Relaxed structures: Li4Cd2SiGeO8

In Li4Cd2SiGeO8, every Cd atom was replaced by Mg, Zn or Hg. Each began in the structure of Li4Cd2SiGeO8, and the atoms and the lattice relaxed within its symmetry.

Li4Mg2SiGeO8 (Pm), held on the lattice of Li4Cd2SiGeO8, relaxed in PBEsol:
{"group": "Pm", "cell": {"a": 5.102, "b": 6.534, "c": 5.42, "beta": 90.18}, "sites": [["Ge", "1b", 0.9815, 0.5, 0.1729], ["Li", "2c", 0.4908, 0.2435, 0.3299], ["Li", "2c", 0.9934, 0.2443, 0.6718], ["Mg", "1a", 0.9888, 0, 0.1605], ["Mg", "1b", 0.4891, 0.5, 0.8295], ["O", "1a", 0.1588, 0, 0.8321], ["O", "1a", 0.5967, 0, 0.1178], ["O", "1b", 0.0941, 0.5, 0.8612], ["O", "1b", 0.6323, 0.5, 0.1729], ["O", "2c", 0.0897, 0.2701, 0.3187], ["O", "2c", 0.5855, 0.2138, 0.6914], ["Si", "1a", 0.4838, 0, 0.8296]]}
